Relaxed structures: Ba3Lu4O9

In Ba3Lu4O9, a fraction x of the Ba atoms was replaced by Sr. Every composition used one cell of 16 atoms with 3 of these sites, and the atoms and the lattice relaxed.

Ba3Lu4O9 (R32), relaxed in HSE06 (VASP):
{"group": "R32", "cell": {"a": 6.017, "c": 25.037}, "sites": [["Ba", "3a", 0, 0, 0], ["Ba", "6c", 0, 0, 0.4174], ["Lu", "6c", 0, 0, 0.1568], ["Lu", "6c", 0, 0, 0.2818], ["O", "9d", 0, 0.5577, 0], ["O", "18f", 0.0134, 0.4518, 0.4438]]}

Ba3Lu4O9 (R32), relaxed in PBEsol (VASP):
{"group": "R32", "cell": {"a": 5.97, "c": 24.804}, "sites": [["Ba", "3a", 0, 0, 0], ["Ba", "6c", 0, 0, 0.418], ["Lu", "6c", 0, 0, 0.1569], ["Lu", "6c", 0, 0, 0.2819], ["O", "9d", 0, 0.5561, 0], ["O", "18f", 0.0124, 0.4537, 0.4436]]}

Ba3Lu4O9 (R32), relaxed in r2SCAN (VASP):
{"group": "R32", "cell": {"a": 6.012, "c": 24.956}, "sites": [["Ba", "3a", 0, 0, 0], ["Ba", "6c", 0, 0, 0.4181], ["Lu", "6c", 0, 0, 0.1571], ["Lu", "6c", 0, 0, 0.2819], ["O", "9d", 0, 0.5525, 0], ["O", "18f", 0.0125, 0.458, 0.4436]]}

Ba2SrLu4O9 (R32), relaxed in PBEsol (VASP):
{"group": "R32", "cell": {"a": 5.934, "c": 24.691}, "sites": [["Ba", "6c", 0, 0, 0.4187], ["Lu", "6c", 0, 0, 0.1569], ["Lu", "6c", 0, 0, 0.2828], ["O", "9d", 0, 0.5847, 0], ["O", "18f", 0.0133, 0.4505, 0.4434], ["Sr", "3a", 0, 0, 0]]}

BaSr2Lu4O9 (R32), relaxed in PBEsol (VASP):
{"group": "R32", "cell": {"a": 5.88, "c": 24.707}, "sites": [["Ba", "3a", 0, 0, 0], ["Lu", "6c", 0, 0, 0.1559], ["Lu", "6c", 0, 0, 0.2809], ["O", "9d", 0, 0.5581, 0], ["O", "18f", 0.0132, 0.4184, 0.4438], ["Sr", "6c", 0, 0, 0.4129]]}

BaSr2Lu4O9 (R32), relaxed in r2SCAN (VASP):
{"group": "R32", "cell": {"a": 5.919, "c": 24.851}, "sites": [["Ba", "3a", 0, 0, 0], ["Lu", "6c", 0, 0, 0.156], ["Lu", "6c", 0, 0, 0.2809], ["O", "9d", 0, 0.5559, 0], ["O", "18f", 0.0132, 0.4202, 0.4438], ["Sr", "6c", 0, 0, 0.4129]]}

Sr3Lu4O9 (R32), relaxed in HSE06 (VASP):
{"group": "R32", "cell": {"a": 5.883, "c": 24.832}, "sites": [["Lu", "6c", 0, 0, 0.1558], ["Lu", "6c", 0, 0, 0.2814], ["O", "9d", 0, 0.5857, 0], ["O", "18f", 0.0148, 0.4162, 0.4437], ["Sr", "3a", 0, 0, 0], ["Sr", "6c", 0, 0, 0.4127]]}

Sr3Lu4O9 (R32), relaxed in PBEsol (VASP):
{"group": "R32", "cell": {"a": 5.846, "c": 24.613}, "sites": [["Lu", "6c", 0, 0, 0.1558], ["Lu", "6c", 0, 0, 0.2816], ["O", "9d", 0, 0.5844, 0], ["O", "18f", 0.0139, 0.417, 0.4436], ["Sr", "3a", 0, 0, 0], ["Sr", "6c", 0, 0, 0.4132]]}

Sr3Lu4O9 (R32), relaxed in r2SCAN (VASP):
{"group": "R32", "cell": {"a": 5.882, "c": 24.746}, "sites": [["Lu", "6c", 0, 0, 0.1559], ["Lu", "6c", 0, 0, 0.2816], ["O", "9d", 0, 0.5835, 0], ["O", "18f", 0.0139, 0.4183, 0.4435], ["Sr", "3a", 0, 0, 0], ["Sr", "6c", 0, 0, 0.4132]]}
